Relaxed structures: GaAl2N3

A uniaxial stress strained GaAl2N3 along [100]. Positive strain is tensile. Indices refer to the conventional cell of the ordered crystal (Cm). On the hexagonal axes of the simpler crystal in which Al and Ga aren't told apart, [100] is of the type <10-12>. The atoms and the rest of the lattice relaxed, so that the only stress is the imposed one.

GaAl2N3 (Cm), relaxed in PBE (VASP):
{"group": "Cm", "cell": {"a": 11.575, "b": 3.158, "c": 7.475, "beta": 104.87}, "sites": [["Al", "2a", 0.2244, 0.5, 0.9506], ["Al", "2a", 0.2802, 0.5, 0.5636], ["Al", "2a", 0.3886, 0, 0.2846], ["Al", "2a", 0.443, 0, 0.8963], ["Ga", "2a", 0.0564, 0, 0.6194], ["Ga", "2a", 0.1124, 0, 0.2271], ["N", "2a", 0.0112, 0.5, 0.1562], ["N", "2a", 0.0717, 0.5, 0.7789], ["N", "2a", 0.1879, 0, 0.495], ["N", "2a", 0.2419, 0, 0.0978], ["N", "2a", 0.3493, 0.5, 0.8239], ["N", "2a", 0.4016, 0.5, 0.4317]]}

GaAl2N3 (Cm), -1.2% uniaxial strain along [100], relaxed in PBE (VASP):
{"group": "Cm", "cell": {"a": 11.436, "b": 3.166, "c": 7.496, "beta": 104.77}, "sites": [["Al", "2a", 0.2243, 0.5, 0.9512], ["Al", "2a", 0.2801, 0.5, 0.564], ["Al", "2a", 0.3886, 0, 0.2851], ["Al", "2a", 0.4427, 0, 0.8968], ["Ga", "2a", 0.0564, 0, 0.6202], ["Ga", "2a", 0.1124, 0, 0.2278], ["N", "2a", 0.0115, 0.5, 0.1558], ["N", "2a", 0.0715, 0.5, 0.7781], ["N", "2a", 0.1882, 0, 0.4948], ["N", "2a", 0.2419, 0, 0.0971], ["N", "2a", 0.3494, 0.5, 0.8236], ["N", "2a", 0.4016, 0.5, 0.4309]]}

GaAl2N3 (Cm), -2.4% uniaxial strain along [100], relaxed in PBE (VASP):
{"group": "Cm", "cell": {"a": 11.297, "b": 3.174, "c": 7.516, "beta": 104.68}, "sites": [["Al", "2a", 0.2241, 0.5, 0.9518], ["Al", "2a", 0.2801, 0.5, 0.5645], ["Al", "2a", 0.3886, 0, 0.2855], ["Al", "2a", 0.4424, 0, 0.8972], ["Ga", "2a", 0.0563, 0, 0.6209], ["Ga", "2a", 0.1124, 0, 0.2285], ["N", "2a", 0.0118, 0.5, 0.1554], ["N", "2a", 0.0712, 0.5, 0.7771], ["N", "2a", 0.1885, 0, 0.4946], ["N", "2a", 0.2419, 0, 0.0963], ["N", "2a", 0.3495, 0.5, 0.8234], ["N", "2a", 0.4016, 0.5, 0.4299]]}

GaAl2N3 (Cm), -3.6% uniaxial strain along [100], relaxed in PBE (VASP):
{"group": "Cm", "cell": {"a": 11.158, "b": 3.183, "c": 7.535, "beta": 104.59}, "sites": [["Al", "2a", 0.2239, 0.5, 0.9525], ["Al", "2a", 0.2801, 0.5, 0.5649], ["Al", "2a", 0.3886, 0, 0.286], ["Al", "2a", 0.442, 0, 0.8977], ["Ga", "2a", 0.0563, 0, 0.6217], ["Ga", "2a", 0.1123, 0, 0.2292], ["N", "2a", 0.0123, 0.5, 0.1551], ["N", "2a", 0.071, 0.5, 0.7761], ["N", "2a", 0.189, 0, 0.4946], ["N", "2a", 0.2419, 0, 0.0954], ["N", "2a", 0.3496, 0.5, 0.8233], ["N", "2a", 0.4017, 0.5, 0.4289]]}

GaAl2N3 (Cm), -3.6% uniaxial strain along [100], other dimensions held, relaxed in PBE (VASP):
{"group": "Cm", "cell": {"a": 11.158, "b": 3.158, "c": 7.458, "beta": 104.35}, "sites": [["Al", "2a", 0.2238, 0.5, 0.9522], ["Al", "2a", 0.2799, 0.5, 0.5648], ["Al", "2a", 0.3884, 0, 0.286], ["Al", "2a", 0.442, 0, 0.8976], ["Ga", "2a", 0.0561, 0, 0.6213], ["Ga", "2a", 0.1123, 0, 0.2288], ["N", "2a", 0.0123, 0.5, 0.1552], ["N", "2a", 0.0713, 0.5, 0.7766], ["N", "2a", 0.1888, 0, 0.4943], ["N", "2a", 0.2422, 0, 0.0958], ["N", "2a", 0.3497, 0.5, 0.8231], ["N", "2a", 0.4019, 0.5, 0.4295]]}
